Relaxed structures: La4SnAsTe2

In La4SnAsTe2, every As atom was replaced by P or Sb. Each began in the structure of La4SnAsTe2, and the atoms and the lattice relaxed within its symmetry.

La4SnAsTe2 (P2/m), relaxed in BEEF-vdW (VASP):
{"group": "P2/m", "cell": {"a": 7.92, "b": 4.57, "c": 7.987, "beta": 109.32}, "sites": [["As", "1e", 0.5, 0.5, 0], ["La", "2m", 0.2635, 0, 0.7721], ["La", "2n", 0.2514, 0.5, 0.2349], ["Sn", "1a", 0, 0, 0], ["Te", "1f", 0, 0.5, 0.5], ["Te", "1g", 0.5, 0, 0.5]]}

La4SnAsTe2 (P2/m), relaxed in r2SCAN+SOC (our DFT code):
{"group": "P2/m", "cell": {"a": 7.887, "b": 4.554, "c": 7.962, "beta": 109.33}, "sites": [["As", "1e", 0.5, 0.5, 0], ["La", "2m", 0.2628, 0, 0.7718], ["La", "2n", 0.2508, 0.5, 0.2344], ["Sn", "1a", 0, 0, 0], ["Te", "1f", 0, 0.5, 0.5], ["Te", "1g", 0.5, 0, 0.5]]}

La4SnAsTe2 (P2/m), relaxed in HSE06 (our DFT code):
{"group": "P2/m", "cell": {"a": 7.855, "b": 4.536, "c": 7.922, "beta": 109.27}, "sites": [["As", "1e", 0.5, 0.5, 0], ["La", "2m", 0.2629, 0, 0.7716], ["La", "2n", 0.2508, 0.5, 0.2349], ["Sn", "1a", 0, 0, 0], ["Te", "1f", 0, 0.5, 0.5], ["Te", "1g", 0.5, 0, 0.5]]}

La4SnPTe2 (P2/m), relaxed in BEEF-vdW (VASP):
{"group": "P2/m", "cell": {"a": 7.857, "b": 4.53, "c": 7.964, "beta": 109.18}, "sites": [["La", "2m", 0.2694, 0, 0.7768], ["La", "2n", 0.2541, 0.5, 0.2329], ["P", "1e", 0.5, 0.5, 0], ["Sn", "1a", 0, 0, 0], ["Te", "1f", 0, 0.5, 0.5], ["Te", "1g", 0.5, 0, 0.5]]}

La4SnPTe2 (P2/m), relaxed in r2SCAN+SOC (our DFT code):
{"group": "P2/m", "cell": {"a": 7.835, "b": 4.521, "c": 7.946, "beta": 109.22}, "sites": [["La", "2m", 0.2674, 0, 0.776], ["La", "2n", 0.2535, 0.5, 0.2324], ["P", "1e", 0.5, 0.5, 0], ["Sn", "1a", 0, 0, 0], ["Te", "1f", 0, 0.5, 0.5], ["Te", "1g", 0.5, 0, 0.5]]}

La4SnPTe2 (P2/m), relaxed in HSE06 (our DFT code):
{"group": "P2/m", "cell": {"a": 7.801, "b": 4.501, "c": 7.905, "beta": 109.17}, "sites": [["La", "2m", 0.2678, 0, 0.7761], ["La", "2n", 0.2536, 0.5, 0.2328], ["P", "1e", 0.5, 0.5, 0], ["Sn", "1a", 0, 0, 0], ["Te", "1f", 0, 0.5, 0.5], ["Te", "1g", 0.5, 0, 0.5]]}

La4SnSbTe2 (P2/m), relaxed in PBEsol (our DFT code):
{"group": "P2/m", "cell": {"a": 7.869, "b": 4.564, "c": 7.904, "beta": 109.57}, "sites": [["La", "2m", 0.242, 0, 0.7488], ["La", "2n", 0.2422, 0.5, 0.2463], ["Sb", "1f", 0, 0.5, 0.5], ["Sn", "1a", 0, 0, 0], ["Te", "1e", 0.5, 0.5, 0], ["Te", "1g", 0.5, 0, 0.5]]}

La4SnSbTe2 (P2/m), relaxed in BEEF-vdW (VASP):
{"group": "P2/m", "cell": {"a": 8.053, "b": 4.651, "c": 8.055, "beta": 109.5}, "sites": [["La", "2m", 0.2395, 0, 0.7487], ["La", "2n", 0.2389, 0.5, 0.245], ["Sb", "1f", 0, 0.5, 0.5], ["Sn", "1a", 0, 0, 0], ["Te", "1e", 0.5, 0.5, 0], ["Te", "1g", 0.5, 0, 0.5]]}

La4SnSbTe2 (P2/m), relaxed in r2SCAN+SOC (our DFT code):
{"group": "P2/m", "cell": {"a": 8.024, "b": 4.635, "c": 8.028, "beta": 109.49}, "sites": [["La", "2m", 0.2391, 0, 0.7489], ["La", "2n", 0.239, 0.5, 0.2442], ["Sb", "1f", 0, 0.5, 0.5], ["Sn", "1a", 0, 0, 0], ["Te", "1e", 0.5, 0.5, 0], ["Te", "1g", 0.5, 0, 0.5]]}

La4SnSbTe2 (P2/m), relaxed in HSE06 (our DFT code):
{"group": "P2/m", "cell": {"a": 7.983, "b": 4.615, "c": 7.99, "beta": 109.45}, "sites": [["La", "2m", 0.2392, 0, 0.7487], ["La", "2n", 0.2394, 0.5, 0.2445], ["Sb", "1f", 0, 0.5, 0.5], ["Sn", "1a", 0, 0, 0], ["Te", "1e", 0.5, 0.5, 0], ["Te", "1g", 0.5, 0, 0.5]]}

La4SnSbTe2 (P2/m), held on the lattice of La4SnAsTe2, relaxed in r2SCAN (our DFT code):
{"group": "P2/m", "cell": {"a": 7.889, "b": 4.555, "c": 7.963, "beta": 109.33}, "sites": [["La", "2m", 0.2511, 0, 0.7597], ["La", "2n", 0.245, 0.5, 0.2403], ["Sb", "1e", 0.5, 0.5, 0], ["Sn", "1a", 0, 0, 0], ["Te", "1f", 0, 0.5, 0.5], ["Te", "1g", 0.5, 0, 0.5]]}

La4SnSbTe2 (P2/m), held on the lattice of La4SnAsTe2, relaxed in PBEsol (our DFT code):
{"group": "P2/m", "cell": {"a": 7.77, "b": 4.483, "c": 7.816, "beta": 109.38}, "sites": [["La", "2m", 0.2512, 0, 0.7571], ["La", "2n", 0.247, 0.5, 0.2433], ["Sb", "1e", 0.5, 0.5, 0], ["Sn", "1a", 0, 0, 0], ["Te", "1f", 0, 0.5, 0.5], ["Te", "1g", 0.5, 0, 0.5]]}

La4SnSbTe2 (P2/m), held on the lattice of La4SnAsTe2, relaxed in BEEF-vdW (VASP):
{"group": "P2/m", "cell": {"a": 7.92, "b": 4.57, "c": 7.987, "beta": 109.32}, "sites": [["La", "2m", 0.2512, 0, 0.7594], ["La", "2n", 0.2458, 0.5, 0.2404], ["Sb", "1e", 0.5, 0.5, 0], ["Sn", "1a", 0, 0, 0], ["Te", "1f", 0, 0.5, 0.5], ["Te", "1g", 0.5, 0, 0.5]]}

La4SnSbTe2 (P2/m), held on the lattice of La4SnAsTe2, relaxed in r2SCAN+SOC (our DFT code):
{"group": "P2/m", "cell": {"a": 7.888, "b": 4.554, "c": 7.961, "beta": 109.33}, "sites": [["La", "2m", 0.2511, 0, 0.7597], ["La", "2n", 0.2451, 0.5, 0.2403], ["Sb", "1e", 0.5, 0.5, 0], ["Sn", "1a", 0, 0, 0], ["Te", "1f", 0, 0.5, 0.5], ["Te", "1g", 0.5, 0, 0.5]]}

La4SnSbTe2 (P2/m), held on the lattice of La4SnAsTe2, relaxed in HSE06 (our DFT code):
{"group": "P2/m", "cell": {"a": 7.854, "b": 4.536, "c": 7.922, "beta": 109.28}, "sites": [["La", "2m", 0.2512, 0, 0.7595], ["La", "2n", 0.2452, 0.5, 0.2406], ["Sb", "1e", 0.5, 0.5, 0], ["Sn", "1a", 0, 0, 0], ["Te", "1f", 0, 0.5, 0.5], ["Te", "1g", 0.5, 0, 0.5]]}
